Relaxed structures: Rb2PbSnBr6

In Rb2PbSnBr6, every Pb atom was replaced by Ca or Cd. Each began in the structure of Rb2PbSnBr6, and the atoms and the lattice relaxed within its symmetry.

Rb2CaSnBr6 (P4/mmm), held on the lattice of Rb2PbSnBr6, relaxed in PBE (VASP):
{"group": "P4/mmm", "cell": {"a": 5.939, "c": 11.87}, "sites": [["Br", "2e", 0, 0.5, 0.5], ["Br", "2f", 0, 0.5, 0], ["Br", "2g", 0, 0, 0.2454], ["Ca", "1a", 0, 0, 0], ["Rb", "2h", 0.5, 0.5, 0.2436], ["Sn", "1b", 0, 0, 0.5]]}
